Trigonal Ga2Al5P4Sb3 from first principles

The starting structure is that of AlP (F-43m), with 3/7 of the P replaced by Sb and 2/7 of the Al replaced by Ga in one ordered arrangement.

Our DFT code relaxed the cell in r2SCAN, with our DFT code's soft PAW datasets, plane waves to 500 eV, Gaussian smearing of 0.02 eV. A copy was also relaxed with PBEsol (our DFT code) and the machine-learned potential MACE-MPA-0.

Computing times, on virtual CPUs of a shared AMD EPYC server
Method | k-points | One run
r2SCAN (our DFT code) | 7×7×7 | 1.8 min on 2 CPUs
r2SCAN (VASP) | 7×7×7 | not given
PBEsol (our DFT code) | 7×7×7 | 2 min on 1 CPU
r2SCAN+SOC (our DFT code) | 7×7×7 | 1.9 min on 4 CPUs
HSE06 (our DFT code) | 3×3×3 | 78 s on 2 CPUs
MACE-MPA-0 | n/a | under 1 s on 1 CPU
One run is the wall time to compute the 14-atom cell from scratch, at fixed geometry with those k-points, plus any analysis of its bands, orbitals and charges, which differs between methods. Semilocal runs correct the energies, forces and stresses of HSE06 (our DFT code) for a coarse k-mesh, and a single run's time leaves them out.

The formation energy's elemental references include orthorhombic P. The hardness isn't simulated, but is estimated as 0.151 times the shear modulus, by Teter's empirical rule. In tests on known covalent crystals, that was typically within 20% of the measured hardness, and at times 50% off. It leaves out the hardening of real samples by alloying, dopants and other defects.

data_Ga2Al5P4Sb3
_symmetry_space_group_name_H-M 'R3m'
_symmetry_Int_Tables_number 160
_cell_length_a 4.074
_cell_length_b 4.074
_cell_length_c 70.177
_cell_angle_alpha 90
_cell_angle_beta 90
_cell_angle_gamma 120
loop_
_atom_site_label
_atom_site_fract_x
_atom_site_fract_y
_atom_site_fract_z
Al1 0 0 0.7166
Al2 0 0 0.4272
Al3 0 0 0.1378
Al4 0 0 0.8574
Al5 0 0 0.2867
P1 0 0 0.6828
P2 0 0 0.3933
P3 0 0 0.1039
P4 0 0 0.5339
Ga1 0 0 0.0059
Ga2 0 0 0.5676
Sb1 0 0 0.8195
Sb2 0 0 0.2489
Sb3 0 0 0.9683

Formation energy (eV/atom): r2SCAN gives −0.417, PBEsol gives −0.278, MACE-MPA-0 gives −0.331
Bulk modulus (GPa): PBEsol gives 67, MACE-MPA-0 gives 70
Vickers hardness estimate (GPa): PBEsol gives 5.4, MACE-MPA-0 gives 4.6
Shear modulus (GPa): PBEsol gives 36, MACE-MPA-0 gives 31

At 0 K, PBEsol finds no imaginary vibration at the zone centre.